Crystal record: Ag2CdSnSSe3 (Cm)

The starting structure is a calculated one from the Open Quantum Materials Database.

How was it computed?
Structure relaxed by r2SCAN in our DFT code. Relaxed separately: the hybrid HSE06 (our DFT code) and PBEsol (our DFT code).

Computing times, on virtual CPUs of a shared AMD EPYC server
Method | k-points | One run
r2SCAN (our DFT code) | 5×5×4 | 1.9 min on 1 CPU
PBEsol (our DFT code) | 5×5×4 | 57 s on 1 CPU
OFR2 (VASP) | 5×5×4 | not given
r2SCAN+D3(BJ) (GPAW) | 5×5×4 | not given
r2SCAN50 (our DFT code) | 3×3×3 | 1.7 min on 2 CPUs
HSE06 (our DFT code) | 3×3×3 | 99 s on 1 CPU
One run is the wall time to compute the 8-atom cell from scratch, at fixed geometry with those k-points, plus any analysis of its bands, orbitals and charges, which differs between methods. Semilocal runs correct the energies, forces and stresses of r2SCAN50 (our DFT code) and HSE06 (our DFT code) for a coarse k-mesh, and a single run's time leaves them out.

The formation energy's elemental references include the S8 molecule. The HSE06 k-mesh is coarse, which can put its gap about 0.1 eV off.

Where are the atoms?
The crystal is monoclinic (Cm). Its primitive cell in extended XYZ format, in Å:
8
Lattice="4.1717 -4.2235 -0.0023 4.1717 4.2235 -0.0023 -4.1393 0 6.1538" pbc="T T T"
S -0.064 0 1.559
Se 4.283 0 1.423
Se 2.11 -2.173 4.52
Se 2.11 2.173 4.52
Ag 4.16 -2.247 0.001
Ag 4.16 2.247 0.001
Cd 2.095 0 2.964
Sn 6.308 0 2.994

Cd has 1 S at 2.58 and 3 Se at 2.67 to 2.68 Å; Ag has 1 S at 2.52 and 3 Se at 2.65 to 2.66 Å; Sn has 1 S at 2.44 and 3 Se at 2.55 to 2.56 Å.

What does the calculation predict?
Property | r2SCAN | HSE06 | PBEsol
Band gap (eV) | 0.26 | 0.85 | 0.00
Formation energy (eV/atom) | −0.428 | −0.449 | −0.306
Volume per atom (Å³) | 27.10 | 27.34 | 26.26
Bulk modulus (GPa) | n/a | n/a | 55
Harmonic-mean electron mass (m_e) | n/a | 0.109 | n/a
Harmonic-mean hole mass (m_e) | n/a | 0.27 | n/a

The r2SCAN gap is so narrow that the bands may be crossed or inverted. r2SCAN50 typically makes a semiconductor's gap 2.2 eV too wide. The hybrid r2SCAN50 in our DFT code disagrees on the band gap, giving 3.39 eV.

What is known of its stability?
At 0 K, r2SCAN finds no imaginary vibration at the zone centre.